Relaxed structures: YIn4N5

Biaxial strain was applied to YIn4N5 in the (001) plane. Positive strain is tensile. The atoms and the rest of the lattice relaxed, so that the only stress is the imposed one.

YIn4N5 (I4/m), -1.5% biaxial strain in the (001) plane, relaxed in r2SCAN (VASP):
{"group": "I4/m", "cell": {"a": 7.293, "c": 4.842}, "sites": [["In", "8h", 0.0988, 0.3007, 0.5], ["N", "2b", 0, 0, 0.5], ["N", "8h", 0.1052, 0.3066, 0], ["Y", "2a", 0, 0, 0]]}

YIn4N5 (I4/m), -1.5% biaxial strain in the (001) plane, relaxed in PBEsol (VASP):
{"group": "I4/m", "cell": {"a": 7.262, "c": 4.826}, "sites": [["In", "8h", 0.0987, 0.3005, 0.5], ["N", "2b", 0, 0, 0.5], ["N", "8h", 0.1051, 0.3063, 0], ["Y", "2a", 0, 0, 0]]}

YIn4N5 (I4/m), -0.75% biaxial strain in the (001) plane, relaxed in r2SCAN (VASP):
{"group": "I4/m", "cell": {"a": 7.349, "c": 4.808}, "sites": [["In", "8h", 0.0984, 0.3007, 0.5], ["N", "2b", 0, 0, 0.5], ["N", "8h", 0.1052, 0.3065, 0], ["Y", "2a", 0, 0, 0]]}

YIn4N5 (I4/m), -0.75% biaxial strain in the (001) plane, relaxed in PBEsol (VASP):
{"group": "I4/m", "cell": {"a": 7.317, "c": 4.793}, "sites": [["In", "8h", 0.0983, 0.3005, 0.5], ["N", "2b", 0, 0, 0.5], ["N", "8h", 0.1051, 0.3061, 0], ["Y", "2a", 0, 0, 0]]}

YIn4N5 (I4/m), +0.75% biaxial strain in the (001) plane, relaxed in r2SCAN (VASP):
{"group": "I4/m", "cell": {"a": 7.46, "c": 4.744}, "sites": [["In", "8h", 0.0977, 0.3008, 0.5], ["N", "2b", 0, 0, 0.5], ["N", "8h", 0.1051, 0.3062, 0], ["Y", "2a", 0, 0, 0]]}

YIn4N5 (I4/m), +0.75% biaxial strain in the (001) plane, relaxed in PBEsol (VASP):
{"group": "I4/m", "cell": {"a": 7.428, "c": 4.732}, "sites": [["In", "8h", 0.0975, 0.3005, 0.5], ["N", "2b", 0, 0, 0.5], ["N", "8h", 0.105, 0.3059, 0], ["Y", "2a", 0, 0, 0]]}

YIn4N5 (I4/m), +1.5% biaxial strain in the (001) plane, relaxed in r2SCAN (VASP):
{"group": "I4/m", "cell": {"a": 7.515, "c": 4.715}, "sites": [["In", "8h", 0.0973, 0.3008, 0.5], ["N", "2b", 0, 0, 0.5], ["N", "8h", 0.105, 0.3062, 0], ["Y", "2a", 0, 0, 0]]}

YIn4N5 (I4/m), +1.5% biaxial strain in the (001) plane, relaxed in PBEsol (VASP):
{"group": "I4/m", "cell": {"a": 7.483, "c": 4.703}, "sites": [["In", "8h", 0.097, 0.3006, 0.5], ["N", "2b", 0, 0, 0.5], ["N", "8h", 0.1049, 0.3058, 0], ["Y", "2a", 0, 0, 0]]}

YIn4N5 (I4/m), +1.5% biaxial strain in the (001) plane, other dimensions held, relaxed in r2SCAN (VASP):
{"group": "I4/m", "cell": {"a": 7.515, "c": 4.776}, "sites": [["In", "8h", 0.0972, 0.3008, 0.5], ["N", "2b", 0, 0, 0.5], ["N", "8h", 0.1051, 0.3062, 0], ["Y", "2a", 0, 0, 0]]}

YIn4N5 (I4/m), +1.5% biaxial strain in the (001) plane, other dimensions held, relaxed in PBEsol (VASP):
{"group": "I4/m", "cell": {"a": 7.483, "c": 4.762}, "sites": [["In", "8h", 0.097, 0.3006, 0.5], ["N", "2b", 0, 0, 0.5], ["N", "8h", 0.1051, 0.3058, 0], ["Y", "2a", 0, 0, 0]]}
